Relaxed structures: CaAs2

Films of CaAs2 with (010) faces were cut to different thicknesses. Each has the bulk's composition, and bare surfaces. The in-plane lattice was held at the bulk's, and all atoms relaxed.

The (010) surface of CaAs2 (P21/m), 3.8 Å film, relaxed in r2SCAN (VASP):
6
Lattice="8.4228 0.1109 0 -0.7272 4.3692 0 0 0 14.885" pbc="T T F"
As 7.578 2.183 6.365
Ca 1.628 0.489 6.792
As 3.255 3.219 7.114
As 4.441 1.261 7.771
Ca 6.067 3.991 8.093
As 0.117 2.297 8.52

The (010) surface of CaAs2 (P21/m), 3.8 Å film, relaxed in PBEsol (VASP):
6
Lattice="8.1724 -0.0124 0 -0.7683 4.2755 0 0 0 14.885" pbc="T T F"
As 7.18 1.988 6.418
Ca 1.515 0.389 6.639
As 3.106 3.101 7.077
As 4.298 1.162 7.808
Ca 5.889 3.874 8.246
As 0.224 2.275 8.467

The (010) surface of CaAs2 (P21/m), 5.7 Å film, relaxed in r2SCAN (VASP):
9
Lattice="8.4228 0.1109 0 -0.7272 4.3692 0 0 0 16.77" pbc="T T F"
Ca 1.856 0.2 6.287
As 3.735 2.844 6.32
As 7.745 1.939 6.38
As 2.858 2.32 8.385
As 0.264 2.551 8.385
Ca 5.806 4.121 8.385
As 7.745 1.939 10.39
Ca 1.856 0.2 10.483
As 3.735 2.844 10.45

The (010) surface of CaAs2 (P21/m), 5.7 Å film, relaxed in PBEsol (VASP):
9
Lattice="8.1724 -0.0124 0 -0.7683 4.2755 0 0 0 16.77" pbc="T T F"
Ca 1.813 0.156 6.308
As 7.419 1.774 6.343
As 3.654 2.739 6.299
As 2.788 2.158 8.385
As 0.174 2.479 8.385
Ca 5.541 4.022 8.385
As 7.419 1.774 10.427
Ca 1.813 0.156 10.462
As 3.654 2.739 10.471

The (010) surface of CaAs2 (P21/m), 7.5 Å film, relaxed in r2SCAN (VASP):
12
Lattice="8.4228 0.1109 0 -0.7272 4.3692 0 0 0 18.655" pbc="T T F"
As 7.706 2.287 6.418
Ca 1.698 0.395 6.453
As 3.354 3.041 6.672
Ca 5.95 4.177 7.965
As 4.12 1.578 8.313
As 0.535 2.33 8.475
As 7.16 2.151 10.18
As 3.576 2.902 10.342
Ca 1.746 0.303 10.69
As 4.341 1.439 11.983
As -0.011 2.193 12.237
Ca 5.998 4.085 12.202

The (010) surface of CaAs2 (P21/m), 7.5 Å film, relaxed in PBEsol (VASP):
12
Lattice="8.1724 -0.0124 0 -0.7683 4.2755 0 0 0 18.655" pbc="T T F"
Ca 1.558 0.323 6.356
As 7.394 2.072 6.438
As 3.379 3.121 6.664
Ca 5.762 3.93 8.139
As 3.749 1.228 8.205
As 0.519 2.338 8.468
As 6.885 1.925 10.187
As 3.655 3.035 10.45
Ca 1.642 0.333 10.516
As 4.025 1.142 11.991
As 0.01 2.191 12.217
Ca 5.846 3.94 12.299

The (010) surface of CaAs2 (P21/m), 9.4 Å film, relaxed in r2SCAN (VASP):
15
Lattice="8.4228 0.1109 0 -0.7272 4.3692 0 0 0 20.54" pbc="T T F"
Ca 1.695 0.311 6.39
As 7.655 2.239 6.379
As 3.365 2.853 6.508
Ca 5.863 4.162 8.008
As 4.108 1.595 8.346
As 0.412 2.299 8.461
Ca 1.807 0.328 10.27
As 7.105 2.157 10.27
As 3.575 2.995 10.27
As 0.412 2.299 12.079
As 4.108 1.595 12.194
Ca 5.863 4.162 12.532
As 3.365 2.853 14.032
Ca 1.695 0.311 14.15
As 7.655 2.239 14.161

The (010) surface of CaAs2 (P21/m), 9.4 Å film, relaxed in PBEsol (VASP):
15
Lattice="8.1724 -0.0124 0 -0.7683 4.2755 0 0 0 20.54" pbc="T T F"
Ca 1.597 0.301 6.329
As 7.315 2.047 6.38
As 3.188 2.802 6.59
Ca 5.695 3.951 8.122
As 3.987 1.419 8.356
As 0.47 2.276 8.383
Ca 1.674 0.31 10.27
As 6.889 1.995 10.27
As 3.42 2.888 10.27
As 3.987 1.419 12.184
As 0.47 2.276 12.157
Ca 5.695 3.951 12.418
As 3.188 2.802 13.95
Ca 1.597 0.301 14.211
As 7.315 2.047 14.16
